Crystal record: Ba4PTe2Br (I4/mmm)

Ba4PTe2Br was derived from Ba4SbTe2Br (I4/mmm) by replacing Sb by P.

HSE06: hybrid DFT (VASP), gave the structure
r2SCAN: meta-GGA DFT (VASP), relaxed for itself
PET-OMAD-S+D3(BJ): machine-learned potential, relaxed for itself

Computing times, on virtual CPUs of a shared Intel Xeon server
Method | k-points | One run
HSE06 (VASP) | 2×2×2 | 7.1 min on 2 CPUs
r2SCAN (VASP) | 5×5×5 | 3.8 min on 6 CPUs
r2SCAN+D3(BJ) (VASP) | 5×5×5 | 9.1 min on 2 CPUs
MS-B86bl (VASP) | 5×5×5 | 5.1 min on 4 CPUs
PBEsol0 (VASP) | 3×3×3 | 4.8 min on 16 CPUs
PET-OMAD-S+D3(BJ) | n/a | under 1 s on 1 CPU
One run is the wall time to compute the 8-atom cell from scratch, at fixed geometry with those k-points, plus any analysis of its bands, orbitals and charges, which differs between methods. Semilocal runs correct the energies, forces and stresses of HSE06 (VASP) for a coarse k-mesh, and a single run's time leaves them out.

Spin-orbit coupling is left out of the properties listed below, though the crystal holds Te. The formation energy's elemental references include the Br2 molecule and orthorhombic P. The HSE06 k-mesh is coarse, which can put its gap about 0.1 eV off.

Property | HSE06 | r2SCAN | PET-OMAD-S+D3(BJ)
Band gap (eV) | 1.56 | 1.15 | n/a
Formation energy (eV/atom) | −1.877 | −1.970 | −1.674
Volume per atom (Å³) | 40.94 | 41.16 | 37.64
Bulk modulus (GPa) | 29 | 30 | 33
Harmonic-mean electron mass (m_e) | n/a | 0.389 | n/a
Harmonic-mean hole mass (m_e) | n/a | 0.63 | n/a

In HSE06 the gap is indirect; the valence edge is mainly P p; the conduction edge is mainly Ba d. The hybrid PBEsol0 in the program VASP disagrees on the band gap, giving 2.15 eV. WC in the program GPAW disagrees on the band gap, giving 0.69 eV.

At 0 K, PET-OMAD-S+D3(BJ) finds no imaginary vibration in a supercell of 64 atoms.

The crystal is tetragonal (I4/mmm). Its primitive cell in extended XYZ format, in Å:
8
Lattice="-3.4144 3.4144 7.0239 3.4144 -3.4144 7.0239 3.4144 3.4144 -7.0239" pbc="T T T"
Br 0 0 7.024
P 0 0 0
Te 0 3.414 3.512
Te 3.414 0 3.512
Ba 0 3.414 0
Ba 3.414 0 0
Ba 0 0 3.103
Ba 0 0 10.944